Relaxed structures: RbMnSb

Biaxial strain was applied to RbMnSb in the (001) plane. Positive strain is tensile. Indices refer to the conventional cell of the ordered crystal (P4/nmm). The atoms and the rest of the lattice relaxed, so that the only stress is the imposed one.

RbMnSb (P4/nmm), -1.5% biaxial strain in the (001) plane, spin-polarized, relaxed in PBEsol (VASP):
{"group": "P4/nmm", "origin": 2, "cell": {"a": 4.497, "c": 8.708}, "sites": [["Mn", "2a", 0.25, 0.75, 0], ["Rb", "2c", 0.25, 0.25, 0.3482], ["Sb", "2c", 0.25, 0.25, 0.8265]]}

RbMnSb (P4/nmm), +1.5% biaxial strain in the (001) plane, spin-polarized, relaxed in PBEsol (VASP):
{"group": "P4/nmm", "origin": 2, "cell": {"a": 4.634, "c": 8.424}, "sites": [["Mn", "2a", 0.25, 0.75, 0], ["Rb", "2c", 0.25, 0.25, 0.3459], ["Sb", "2c", 0.25, 0.25, 0.8275]]}

RbMnSb (P4/nmm), +3% biaxial strain in the (001) plane, spin-polarized, relaxed in PBEsol (VASP):
{"group": "P4/nmm", "origin": 2, "cell": {"a": 4.702, "c": 8.299}, "sites": [["Mn", "2a", 0.25, 0.75, 0], ["Rb", "2c", 0.25, 0.25, 0.3447], ["Sb", "2c", 0.25, 0.25, 0.8284]]}

RbMnSb (P4/nmm), +3% biaxial strain in the (001) plane, other dimensions held, spin-polarized, relaxed in PBEsol (VASP):
{"group": "P4/nmm", "origin": 2, "cell": {"a": 4.702, "c": 8.562}, "sites": [["Mn", "2a", 0.25, 0.75, 0], ["Rb", "2c", 0.25, 0.25, 0.3385], ["Sb", "2c", 0.25, 0.25, 0.8324]]}
